Orthorhombic MnIr5 from first principles

This crystal was modelled from MnPt5 (Cmmm) by replacing Pt by Ni, then replacing Ni by Ir.

We optimised the atoms and lattice with plane-wave PBEsol in VASP, keeping the symmetry. For comparison we relaxed it with the machine-learned potential PET-OMat-S.

Computing times, on virtual CPUs of a shared Intel Xeon server
Method | k-points | One run
PBEsol (VASP) | 12×12×11 | not given
PET-OMat-S | n/a | under 1 s on 1 CPU
PBEsol+DMFT (w2dynamics) | 10×10×10 | 9.2 min on 8 CPUs
One run is the wall time to compute the 6-atom cell from scratch, at fixed geometry with those k-points, plus any analysis of its bands, orbitals and charges, which differs between methods. DMFT's k-points and times are for primitive cells, which can have fewer atoms, and one run covers its bands and all the iterations of its loop.

The formation energy's elemental references include antiferromagnetic fcc Mn. The density of states is a broadened average over interpolated bands, and can be 20% or more from the value at the Fermi level itself. Bulk MnIr5 was computed with parallel spins. At its relaxed geometry under PBEsol, the lower of two antiparallel starts ends about 40 meV per magnetic atom higher, and no other order was tried.

The crystal is orthorhombic (Cmmm). Its primitive cell in extended XYZ format, in Å:
6
Lattice="1.8999 -5.6841 0 1.8999 5.6841 0 0 0 3.7966" pbc="T T T"
Mn 0 0 0
Ir 1.9 0 1.898
Ir 1.9 -1.872 0
Ir 1.9 1.872 0
Ir 1.9 -3.817 1.898
Ir 1.9 3.817 1.898

Property | PBEsol | PET-OMat-S
Formation energy (eV/atom) | −0.105 | −0.114
Spin moment per atom (μB) | 0.30 | n/a
Volume per atom (Å³) | 13.67 | 14.13
Bulk modulus (GPa) | n/a | 240
Density of states at E_F (states/eV per atom) | 0.83 | n/a

It has no band gap in PBEsol, and the states at the Fermi level are mainly Ir d. Dynamical mean-field theory (PBEsol+DMFT in w2dynamics; U = 6 eV and J = 0.76 eV on Mn d) describes the paramagnet at 600 K. Such results depend on U and J. The paramagnet is a metal whose quasiparticles are damped, so its mass enhancement is rough. It has a mass enhancement of 2.0 and unscreened d moments of up to 1.7 μB.

At 0 K, PET-OMat-S finds no imaginary vibration in a supercell of 48 atoms.